Relaxed structures: Mg3ZnO4

In Mg3ZnO4, one Zn atom in 4 was replaced by Ag or In. All runs used one cell of 32 atoms, in which the atoms and the lattice relaxed.

Ag substituting for Zn in Mg3ZnO4 (Pm-3m), 1 in 4, spin-polarized, relaxed in PBE (VASP):
{"group": "Im-3m", "cell": {"a": 8.608}, "sites": [["Ag", "2a", 0, 0, 0], ["Mg", "24h", 0, 0.2513, 0.2513], ["O", "8c", 0.25, 0.25, 0.25], ["O", "12d", 0, 0.25, 0.5], ["O", "12e", 0, 0, 0.264], ["Zn", "6b", 0, 0, 0.5]]}

In substituting for Zn in Mg3ZnO4 (Pm-3m), 1 in 4, relaxed in PBE (VASP):
{"group": "Im-3m", "cell": {"a": 8.667}, "sites": [["In", "2a", 0, 0, 0], ["Mg", "24h", 0, 0.2539, 0.2539], ["O", "8c", 0.25, 0.25, 0.25], ["O", "12d", 0, 0.25, 0.5], ["O", "12e", 0, 0, 0.256], ["Zn", "6b", 0, 0, 0.5]]}
